Relaxed structures: Ga3AlB2N6

In Ga3AlB2N6, every Ga atom was replaced by Sc, As or In. Each began in the structure of Ga3AlB2N6, and the atoms and the lattice relaxed within its symmetry.

Ga3AlB2N6 (Amm2), unstable to distortion according to a learned potential, relaxed in rev-vdW-DF2 (VASP):
{"group": "Amm2", "cell": {"a": 6.828, "b": 2.99, "c": 15.718}, "sites": [["Al", "2a", 0, 0, 0.6598], ["B", "2a", 0, 0, 0.3281], ["B", "2a", 0, 0, 0.9781], ["Ga", "2b", 0.5, 0, 0.0093], ["Ga", "2b", 0.5, 0, 0.3437], ["Ga", "2b", 0.5, 0, 0.6774], ["N", "2a", 0, 0, 0.2325], ["N", "2a", 0, 0, 0.529], ["N", "2a", 0, 0, 0.8806], ["N", "2b", 0.5, 0, 0.1204], ["N", "2b", 0.5, 0, 0.4538], ["N", "2b", 0.5, 0, 0.7873]]}

Sc3AlB2N6 (Amm2), unstable to distortion according to a learned potential, relaxed in rev-vdW-DF2 (VASP):
{"group": "Amm2", "cell": {"a": 4.553, "b": 3.103, "c": 19.305}, "sites": [["Al", "2a", 0, 0, 0.5857], ["B", "2a", 0, 0, 0.2275], ["B", "2a", 0, 0, 0.8532], ["N", "2a", 0, 0, 0.1462], ["N", "2a", 0, 0, 0.3853], ["N", "2a", 0, 0, 0.7708], ["N", "2b", 0.5, 0, 0.2257], ["N", "2b", 0.5, 0, 0.5586], ["N", "2b", 0.5, 0, 0.8876], ["Sc", "2b", 0.5, 0, 0.1265], ["Sc", "2b", 0.5, 0, 0.4474], ["Sc", "2b", 0.5, 0, 0.7854]]}

As3AlB2N6 (Amm2), unstable to distortion according to a learned potential, relaxed in rev-vdW-DF2 (VASP):
{"group": "Amm2", "cell": {"a": 5.381, "b": 2.785, "c": 21.85}, "sites": [["Al", "2a", 0, 0, 0.7325], ["As", "2b", 0.5, 0, 0.3438], ["As", "2b", 0.5, 0, 0.6589], ["As", "2b", 0.5, 0, 0.9902], ["B", "2a", 0, 0, 0.3493], ["B", "2a", 0, 0, 0.9508], ["N", "2a", 0, 0, 0.2837], ["N", "2a", 0, 0, 0.4795], ["N", "2a", 0, 0, 0.8822], ["N", "2b", 0.5, 0, 0.1063], ["N", "2b", 0.5, 0, 0.4291], ["N", "2b", 0.5, 0, 0.7938]]}

In3AlB2N6 (Amm2), unstable to distortion according to a learned potential, relaxed in rev-vdW-DF2 (VASP):
{"group": "Amm2", "cell": {"a": 6.069, "b": 2.927, "c": 20.586}, "sites": [["Al", "2a", 0, 0, 0.3435], ["B", "2a", 0, 0, 0.1179], ["B", "2a", 0, 0, 0.7227], ["In", "2b", 0.5, 0, 0.2548], ["In", "2b", 0.5, 0, 0.5887], ["In", "2b", 0.5, 0, 0.9236], ["N", "2a", 0, 0, 0.1908], ["N", "2a", 0, 0, 0.592], ["N", "2a", 0, 0, 0.7919], ["N", "2b", 0.5, 0, 0.1578], ["N", "2b", 0.5, 0, 0.4911], ["N", "2b", 0.5, 0, 0.8253]]}

Sc3AlB2N6 (Amm2), held on the lattice of Ga3AlB2N6, relaxed in rev-vdW-DF2 (VASP):
{"group": "Amm2", "cell": {"a": 6.827, "b": 2.991, "c": 15.718}, "sites": [["Al", "2a", 0, 0, 0.6403], ["B", "2a", 0, 0, 0.3096], ["B", "2a", 0, 0, 0.9593], ["N", "2a", 0, 0, 0.2149], ["N", "2a", 0, 0, 0.5097], ["N", "2a", 0, 0, 0.8623], ["N", "2b", 0.5, 0, 0.1389], ["N", "2b", 0.5, 0, 0.4723], ["N", "2b", 0.5, 0, 0.8061], ["Sc", "2b", 0.5, 0, 0.0282], ["Sc", "2b", 0.5, 0, 0.3623], ["Sc", "2b", 0.5, 0, 0.6961]]}
